Relaxed structures: NaNO3

In NaNO3, one Na atom in 8 was replaced by Mg or Zn. All runs used one cell of 40 atoms, in which the atoms and the lattice relaxed.

NaNO3 (R-3c), relaxed in revTPSS (VASP):
{"group": "R-3c", "cell": {"a": 5.132, "c": 16.883}, "sites": [["N", "6a", 0, 0, 0.25], ["Na", "6b", 0, 0, 0], ["O", "18e", 0, 0.2468, 0.25]]}

Mg substituting for Na in NaNO3 (R-3c), 1 in 8, relaxed in PBEsol (VASP):
{"group": "R-3", "cell": {"a": 10.042, "c": 16.436}, "sites": [["Mg", "3a", 0, 0, 0], ["N", "6c", 0, 0, 0.2492], ["N", "18f", 0.015, 0.5059, 0.7465], ["Na", "3b", 0, 0, 0.5], ["Na", "9d", 0, 0.5, 0.5], ["Na", "9e", 0, 0.5, 0], ["O", "18f", 0.0027, 0.1271, 0.2491], ["O", "18f", 0.0085, 0.3776, 0.7456], ["O", "18f", 0.0365, 0.8494, 0.0742], ["O", "18f", 0.0463, 0.2287, 0.5795]]}

Zn substituting for Na in NaNO3 (R-3c), 1 in 8, spin-polarized, relaxed in PBEsol (VASP):
{"group": "R-3", "cell": {"a": 10.036, "c": 16.461}, "sites": [["N", "6c", 0, 0, 0.2486], ["N", "18f", 0.0158, 0.5057, 0.7471], ["Na", "3b", 0, 0, 0.5], ["Na", "9d", 0, 0.5, 0.5], ["Na", "9e", 0, 0.5, 0], ["O", "18f", 0.0034, 0.1274, 0.2487], ["O", "18f", 0.0108, 0.378, 0.7446], ["O", "18f", 0.0353, 0.8487, 0.0768], ["O", "18f", 0.0475, 0.2281, 0.581], ["Zn", "3a", 0, 0, 0]]}

Zn substituting for Na in NaNO3 (R-3c), 1 in 8, spin-polarized, relaxed in revTPSS (VASP):
{"group": "R-3", "cell": {"a": 10.074, "c": 16.84}, "sites": [["N", "6c", 0, 0, 0.2482], ["N", "18f", 0.0159, 0.5056, 0.7467], ["Na", "3b", 0, 0, 0.5], ["Na", "9d", 0, 0.5, 0.5], ["Na", "9e", 0, 0.5, 0], ["O", "18f", 0.004, 0.1277, 0.2483], ["O", "18f", 0.0116, 0.3782, 0.7445], ["O", "18f", 0.0348, 0.8481, 0.0766], ["O", "18f", 0.0478, 0.2275, 0.5817], ["Zn", "3a", 0, 0, 0]]}
